Crystal record: CoAuBi4 (C2/m)

The starting structure is that of Bi2Pd (I4/mmm), with Pd replaced by equal parts of Co and Au in one ordered arrangement.

Structure relaxed by rev-vdW-DF2 in the program VASP.

Computing times, on virtual CPUs of a shared server
Method | k-points | One run
rev-vdW-DF2 (VASP) | 11×6×11 | 2.2 min on 12 CPUs
One run is the wall time to compute the 6-atom cell from scratch, at fixed geometry with those k-points, plus any analysis of its bands, orbitals and charges, which differs between methods.

A machine-learned potential finds that this structure, once disturbed, distorts and gains at least 64 meV per atom. The density of states is a broadened average over interpolated bands, and can be 20% or more from the value at the Fermi level itself. The properties listed below are for a state with no moment on Co.

Monoclinic, C2/m (No. 12), with a = 13.099 Å, b = 3.346 Å, c = 7.105 Å, β = 105.6°
Co 2c (0, 0, 1/2)
Au 2a (0, 0, 0)
Bi 4i (0.6338, 0, 0.339), 4i (0.3661, 0, 0.208)

In rev-vdW-DF2 it is unstable against its elements.

Formation energy (eV/atom): rev-vdW-DF2 gives 0.148
Volume per atom (Å³): rev-vdW-DF2 gives 25.00
Density of states at E_F (states/eV per atom): rev-vdW-DF2 gives 0.61

It has no band gap in rev-vdW-DF2, and the states at the Fermi level are mainly Co d and Bi p. Local-orbital vdW-DF2 in the program SIESTA disagrees on the volume per atom, giving 29.65 Å³.